Pb3Sn3S4Se2 (P3m1)

The starting structure is that of PbS (Fm-3m), with 1/2 of the Pb replaced by Sn and 1/3 of the S replaced by Se in one ordered arrangement.

How was it computed?
The geometry is from r2SCAN (our DFT code, 500 eV cutoff) under symmetry constraints. Values from the hybrid HSE06 (our DFT code) and PBEsol (our DFT code) follow a separate relaxation.

Computing times, on virtual CPUs of a shared AMD EPYC server
Method | k-points | One run
r2SCAN (our DFT code) | 7×7×1 | 50 s on 1 CPU
r2SCAN (VASP) | 7×7×1 | not given
PBEsol (our DFT code) | 7×7×1 | 33 s on 1 CPU
MS0 (VASP) | 7×7×1 | not given
r2SCAN+SOC (our DFT code) | 7×7×1 | 53 s on 2 CPUs
HSE06 (our DFT code) | 4×4×1 | 93 s on 1 CPU
CAM-B3LYP (our DFT code) | 4×4×1 | 83 s on 2 CPUs
One run is the wall time to compute the 12-atom cell from scratch, at fixed geometry with those k-points, plus any analysis of its bands, orbitals and charges, which differs between methods. Semilocal runs correct the energies, forces and stresses of HSE06 (our DFT code) and CAM-B3LYP (our DFT code) for a coarse k-mesh, and a single run's time leaves them out.

Spin-orbit coupling is left out of the properties listed below, though the crystal holds Pb. The formation energy's elemental references include the S8 molecule. The HSE06 k-mesh is coarse, which can put its gap about 0.1 eV off.

Where are the atoms?
The crystal is trigonal, P3m1 (No. 156), with a = 4.208 Å, c = 20.859 Å. Its sites are S 1c (2/3, 1/3, 0.0755), 1a (0, 0, 0.2436), 1b (1/3, 2/3, 0.4112), 1a (0, 0, 0.7480); Se 1c (2/3, 1/3, 0.5859), 1b (1/3, 2/3, 0.9125); Sn 1a (0, 0, 0.0052), 1b (1/3, 2/3, 0.6772), 1c (2/3, 1/3, 0.8347); Pb 1b (1/3, 2/3, 0.1682), 1c (2/3, 1/3, 0.3354), 1a (0, 0, 0.5027).

What does the calculation predict?
Property | r2SCAN | HSE06 | PBEsol
Band gap (eV) | 0.28 | 0.40 | n/a
Formation energy (eV/atom) | −0.547 | −0.470 | −0.508
Volume per atom (Å³) | 26.65 | 26.67 | 25.49
Bulk modulus (GPa) | n/a | n/a | 58

The r2SCAN gap is so narrow that the bands may be crossed or inverted. CAM-B3LYP typically makes a semiconductor's gap 2.5 eV too wide. The hybrid CAM-B3LYP in our DFT code disagrees on the band gap, giving 3.13 eV.

What is known of its stability?
The polar vibrations of monochalcogenides of Ge, Sn or Pb are sensitive to the pseudopotential, the basis and, with a narrow gap or none, the k-mesh. Under one functional, two programs can differ on them by tens of cm⁻¹, and even on whether the cell is stable, so a difference between methods needn't come from the functional. At 0 K, PBEsol finds no imaginary vibration at the zone centre.